Tetragonal LiCoBr4 from first principles

LiCoBr4 was built from LiFeCl4 (I-4) by replacing Cl by Br, then replacing Fe by Ni, then replacing Ni by Co.

Method
Our DFT code relaxed the cell in PBEsol, with our DFT code's soft PAW datasets, plane waves to 420 eV, Gaussian smearing of 0.1 eV. A copy was also relaxed with the machine-learned potential PET-OMat-S.

Computing times, on virtual CPUs of a shared AMD EPYC server
Method | k-points | One run
PBEsol (our DFT code) | 6×6×3 | 60 s on 1 CPU
r2SCAN (our DFT code) | 6×6×3 | 1.7 min on 1 CPU
HSE06 (our DFT code) | 6×6×3 | 85 s on 12 CPUs
HSE06 (VASP) | 3×3×2 | not given
PET-OMat-S | n/a | under 1 s on 1 CPU
One run is the wall time to compute the 12-atom cell from scratch, at fixed geometry with those k-points, plus any analysis of its bands, orbitals and charges, which differs between methods.

PBEsol often misses the gap of magnetic compounds like this one. The formation energy's elemental references include the Br2 molecule. Bulk LiCoBr4 was computed with one antiparallel order, which can lower its symmetry. At its relaxed geometry under PBEsol, the parallel order ends about 30 meV per magnetic atom higher, and no other order was tried.

Structure
The crystal is tetragonal (I-4). Its 12-atom cell in POSCAR format:
LiCoBr4
1.0
0 5.7195 0
-5.7195 0 0
0 0 10.5383
Li Br Co
2 8 2
Direct
0 0 0
0.5 0.5 0.5
0.2524 0.2204 0.627
0.2204 0.7476 0.373
0.2476 0.2796 0.127
0.2796 0.7524 0.873
0.7524 0.7204 0.127
0.7204 0.2476 0.873
0.7476 0.7796 0.627
0.7796 0.2524 0.373
0 0.5 0.25
0.5 0 0.75

Stability
At 0 K, PBEsol finds no imaginary vibration at the zone centre.

Properties
Property | Method and value
Formation energy (eV/atom) | PBEsol gives −0.771, PET-OMat-S gives −0.833
Volume per atom (Å³) | PBEsol gives 28.73, PET-OMat-S gives 33.91
Bulk modulus (GPa) | PBEsol gives 8, PET-OMat-S gives 4

It has no band gap in PBEsol, and the states at the Fermi level are mainly Co d and Br p. r2SCAN in our DFT code disagrees on the band gap, giving 0.34 eV. LDA in the program VASP disagrees on the volume per atom, giving 25.52 Å³. r2SCAN-L in the program VASP has no result, as it failed a test of convergence. PBEsol+DMFT in the program w2dynamics has no result, as it moved more charge than its fixed density allows.